Crystal record: TiWCo4Al2 (P4/mmm)

This crystal was built from TiCo2Al (P4/mmm; itself made from TiCo3 by substitution) by making a 1 + 1 superlattice of Ti and W (001) planes.

How was it computed?
PBE: plane-wave DFT (VASP), gave the structure
PET-OMat-S: machine-learned potential, relaxed for itself
rSCAN: meta-GGA DFT (VASP), at the PBE geometry

Computing times, on virtual CPUs of a shared server
Method | k-points | One run
PBE (VASP) | 9×9×7 | 1.8 min on 4 CPUs
rSCAN (VASP) | 9×9×7 | 9.3 min on 2 CPUs
PET-OMat-S | n/a | under 1 s on 1 CPU
One run is the wall time to compute the 8-atom cell from scratch, at fixed geometry with those k-points, plus any analysis of its bands, orbitals and charges, which differs between methods.

The density of states is a broadened average over interpolated bands, and can be 20% or more from the value at the Fermi level itself. Bulk TiWCo4Al2 (1 + 1 superlattice) was computed with parallel spins. At its relaxed geometry under PBE, the lower of two antiparallel starts ends within 15 meV per magnetic atom, so the true order is left open.

Where are the atoms?
The crystal is tetragonal (P4/mmm). Its primitive cell in extended XYZ format, in Å:
8
Lattice="4.1674 0 0 0 4.1674 0 0 0 5.8449" pbc="T T T"
Al 2.084 2.084 0
Al 2.084 2.084 2.922
W 0 0 0
Ti 0 0 2.922
Co 2.084 0 1.438
Co 2.084 0 4.407
Co 0 2.084 1.438
Co 0 2.084 4.407

What does the calculation predict?
Property | PBE | PET-OMat-S | rSCAN
Formation energy (eV/atom) | −0.338 | −0.333 | n/a
Spin moment per atom (μB) | 0.48 | n/a | 0.50
Volume per atom (Å³) | 12.69 | 12.69 | n/a
Bulk modulus (GPa) | n/a | 186 | n/a
Density of states within 0.4 eV of E_F (states/eV per atom) | 0.68 | n/a | 0.39

It has no band gap in PBE. The force field EAM disagrees on the volume per atom, giving 13.86 Å³.

What is known of its stability?
At 0 K, PET-OMat-S finds no imaginary vibration in a supercell of 64 atoms.